Relaxed structures: Sn5S8Se2

In Sn5S8Se2, every Sn atom was replaced by Ge, Zr or Hf. Each began in the structure of Sn5S8Se2, and the atoms and the lattice relaxed within its symmetry.

Sn5S8Se2 (P-3m1), relaxed in PBE+D3(BJ) (VASP):
{"group": "P-3m1", "cell": {"a": 3.702, "c": 29.203}, "sites": [["S", "2d", "1/3", "2/3", 0.0502], ["S", "2d", "1/3", "2/3", 0.247], ["S", "2d", "1/3", "2/3", 0.6571], ["S", "2d", "1/3", "2/3", 0.8534], ["Se", "2d", "1/3", "2/3", 0.4493], ["Sn", "1a", 0, 0, 0], ["Sn", "2c", 0, 0, 0.1968], ["Sn", "2c", 0, 0, 0.3933]]}

Zr5S8Se2 (P-3m1), relaxed in PBE+D3(BJ) (VASP):
{"group": "P-3m1", "cell": {"a": 3.655, "c": 28.901}, "sites": [["S", "2d", "1/3", "2/3", 0.0502], ["S", "2d", "1/3", "2/3", 0.2475], ["S", "2d", "1/3", "2/3", 0.6557], ["S", "2d", "1/3", "2/3", 0.8529], ["Se", "2d", "1/3", "2/3", 0.4509], ["Zr", "1a", 0, 0, 0], ["Zr", "2c", 0, 0, 0.1973], ["Zr", "2c", 0, 0, 0.3935]]}

Zr5S8Se2 (P-3m1), held on the lattice of Sn5S8Se2, relaxed in PBE+D3(BJ) (VASP):
{"group": "P-3m1", "cell": {"a": 3.702, "c": 29.2}, "sites": [["S", "2d", "1/3", "2/3", 0.049], ["S", "2d", "1/3", "2/3", 0.2464], ["S", "2d", "1/3", "2/3", 0.6544], ["S", "2d", "1/3", "2/3", 0.8517], ["Se", "2d", "1/3", "2/3", 0.4499], ["Zr", "1a", 0, 0, 0], ["Zr", "2c", 0, 0, 0.1974], ["Zr", "2c", 0, 0, 0.3936]]}
